Relaxed structures: Pt2Pd8MgInGe2

Biaxial strain was applied to Pt2Pd8MgInGe2 in the (001) plane. Positive strain is tensile. The atoms and the rest of the lattice relaxed, so that the only stress is the imposed one.

Pt2Pd8MgInGe2 (I4/mmm), +1.2% biaxial strain in the (001) plane, relaxed in r2SCAN (VASP):
{"group": "I4/mmm", "cell": {"a": 5.725, "c": 13.78}, "sites": [["Ge", "4d", 0, 0.5, 0.25], ["In", "2b", 0, 0, 0.5], ["Mg", "2a", 0, 0, 0], ["Pd", "16m", 0.2492, 0.2492, 0.1435], ["Pt", "4c", 0, 0.5, 0]]}

Pt2Pd8MgInGe2 (I4/mmm), +1.2% biaxial strain in the (001) plane, relaxed in PBEsol (VASP):
{"group": "I4/mmm", "cell": {"a": 5.69, "c": 13.66}, "sites": [["Ge", "4d", 0, 0.5, 0.25], ["In", "2b", 0, 0, 0.5], ["Mg", "2a", 0, 0, 0], ["Pd", "16m", 0.2493, 0.2493, 0.1433], ["Pt", "4c", 0, 0.5, 0]]}

Pt2Pd8MgInGe2 (I4/mmm), +2.4% biaxial strain in the (001) plane, relaxed in r2SCAN (VASP):
{"group": "I4/mmm", "cell": {"a": 5.793, "c": 13.563}, "sites": [["Ge", "4d", 0, 0.5, 0.25], ["In", "2b", 0, 0, 0.5], ["Mg", "2a", 0, 0, 0], ["Pd", "16m", 0.2491, 0.2491, 0.1431], ["Pt", "4c", 0, 0.5, 0]]}

Pt2Pd8MgInGe2 (I4/mmm), +2.4% biaxial strain in the (001) plane, relaxed in PBEsol (VASP):
{"group": "I4/mmm", "cell": {"a": 5.758, "c": 13.446}, "sites": [["Ge", "4d", 0, 0.5, 0.25], ["In", "2b", 0, 0, 0.5], ["Mg", "2a", 0, 0, 0], ["Pd", "16m", 0.2493, 0.2493, 0.1429], ["Pt", "4c", 0, 0.5, 0]]}

Pt2Pd8MgInGe2 (I4/mmm), +3.6% biaxial strain in the (001) plane, relaxed in r2SCAN (VASP):
{"group": "I4/mmm", "cell": {"a": 5.861, "c": 13.369}, "sites": [["Ge", "4d", 0, 0.5, 0.25], ["In", "2b", 0, 0, 0.5], ["Mg", "2a", 0, 0, 0], ["Pd", "16m", 0.2491, 0.2491, 0.1426], ["Pt", "4c", 0, 0.5, 0]]}

Pt2Pd8MgInGe2 (I4/mmm), +3.6% biaxial strain in the (001) plane, relaxed in PBEsol (VASP):
{"group": "I4/mmm", "cell": {"a": 5.825, "c": 13.246}, "sites": [["Ge", "4d", 0, 0.5, 0.25], ["In", "2b", 0, 0, 0.5], ["Mg", "2a", 0, 0, 0], ["Pd", "16m", 0.2493, 0.2493, 0.1424], ["Pt", "4c", 0, 0.5, 0]]}

Pt2Pd8MgInGe2 (I4/mmm), +3.6% biaxial strain in the (001) plane, other dimensions held, relaxed in r2SCAN (VASP):
{"group": "I4/mmm", "cell": {"a": 5.861, "c": 13.999}, "sites": [["Ge", "4d", 0, 0.5, 0.25], ["In", "2b", 0, 0, 0.5], ["Mg", "2a", 0, 0, 0], ["Pd", "16m", 0.2499, 0.2499, 0.1435], ["Pt", "4c", 0, 0.5, 0]]}

Pt2Pd8MgInGe2 (I4/mmm), +3.6% biaxial strain in the (001) plane, other dimensions held, relaxed in PBEsol (VASP):
{"group": "I4/mmm", "cell": {"a": 5.825, "c": 13.881}, "sites": [["Ge", "4d", 0, 0.5, 0.25], ["In", "2b", 0, 0, 0.5], ["Mg", "2a", 0, 0, 0], ["Pd", "16m", 0.2499, 0.2499, 0.3568], ["Pt", "4c", 0, 0.5, 0]]}
